Relaxed structures: Pt8Ag

Films of Pt8Ag were cut with (0001) or (10-10) faces. Each has the bulk's composition, and bare surfaces. Indices refer to the conventional cell of the ordered crystal (P-31m). On the cubic axes of the simpler crystal in which Ag and Pt aren't told apart, (0001) is of the type {111} and (10-10) is of the type {110}. The in-plane lattice was held at the bulk's, and all atoms relaxed.

The (10-10) surface of Pt8Ag (P-31m), 8.3 Å film, relaxed in r2SCAN:
18
Lattice="4.8391 0 0 0 6.8473 0 0 0 19.9549" pbc="T T F"
Pt 0 0 6.552
Pt 1.569 2.344 6.622
Pt 3.27 4.503 6.622
Ag 2.42 0 7.774
Pt 4.039 2.249 7.818
Pt 0.8 4.599 7.818
Pt 0 0 9.283
Pt 1.618 2.276 9.312
Pt 3.221 4.572 9.312
Pt 4.038 2.276 10.643
Pt 0.801 4.572 10.643
Pt 2.42 0 10.672
Pt 1.62 2.249 12.137
Pt 3.219 4.599 12.137
Ag 0 0 12.181
Pt 3.988 2.344 13.333
Pt 0.851 4.503 13.333
Pt 2.42 0 13.403

The (10-10) surface of Pt8Ag (P-31m), 8.3 Å film, relaxed in PBEsol:
18
Lattice="4.8099 0 0 0 6.8034 0 0 0 19.9549" pbc="T T F"
Pt 0 0 6.578
Pt 1.567 2.321 6.638
Pt 3.243 4.482 6.638
Ag 2.405 0 7.797
Pt 4.016 2.24 7.834
Pt 0.794 4.563 7.834
Pt 0 0 9.293
Pt 1.606 2.263 9.318
Pt 3.204 4.54 9.318
Pt 4.011 2.263 10.637
Pt 0.799 4.54 10.637
Pt 2.405 0 10.662
Pt 1.611 2.24 12.121
Pt 3.199 4.563 12.121
Ag 0 0 12.157
Pt 3.972 2.321 13.317
Pt 0.838 4.482 13.317
Pt 2.405 0 13.377
